NaSnFBr2 (P4/mmm)

NaSnFBr2 was modelled from CsPbClBr2 (P4/mmm; itself made from CsPbBr3 by substitution) by replacing Pb by Sn, then replacing Cs by Na, then replacing Cl by F.

How was it computed?
Structure relaxed by PBE in the program VASP. Relaxed separately: the machine-learned potential PET-MAD-S 1.6.

Computing times, on virtual CPUs of a shared server
Method | k-points | One run
PBE (VASP) | 6×6×7 | 3.7 min on 1 CPU
PET-MAD-S 1.6 | n/a | under 1 s on 1 CPU
One run is the wall time to compute the 5-atom cell from scratch, at fixed geometry with those k-points, plus any analysis of its bands, orbitals and charges, which differs between methods.

The cell's proportions changed by 22% as it relaxed. A machine-learned potential finds that this structure, once disturbed, distorts and gains at least 124 meV per atom. The formation energy's elemental references include the Br2 molecule.

Where are the atoms?
The crystal is tetragonal (P4/mmm). Its primitive cell in POSCAR format:
NaSnFBr2
1.0
5.9357 0 0
0 5.9357 0
0 0 4.5398
F Br Na Sn
1 2 1 1
Direct
0.5 0.5 0
0.5 0 0.5
0 0.5 0.5
0 0 0
0.5 0.5 0.5

Sn has 4 Br at 2.97 and 2 F at 2.27 Å.

What does the calculation predict?
Band gap (eV): PBE gives 0.43
Formation energy (eV/atom): PBE gives −1.445, PET-MAD-S 1.6 gives −1.569
Volume per atom (Å³): PBE gives 31.99, PET-MAD-S 1.6 gives 30.60
Bulk modulus (GPa): PET-MAD-S 1.6 gives 28
Harmonic-mean electron mass (m_e): PBE gives 0.508
Harmonic-mean hole mass (m_e): PBE gives 0.08
Highest TO phonon at Γ (cm⁻¹): PET-MAD-S 1.6 gives 154

In PBE the gap is indirect; the valence edge is mainly Sn s, Br p and F p; the conduction edge is mainly Na s and Br s. Local-orbital PBEsol in the program SIESTA disagrees on the highest TO phonon at Γ, giving 217 cm⁻¹.

What is known of its stability?
At 0 K, local-orbital PBEsol in the program SIESTA finds it unstable, with imaginary vibration at the zone centre (down to 87i cm⁻¹).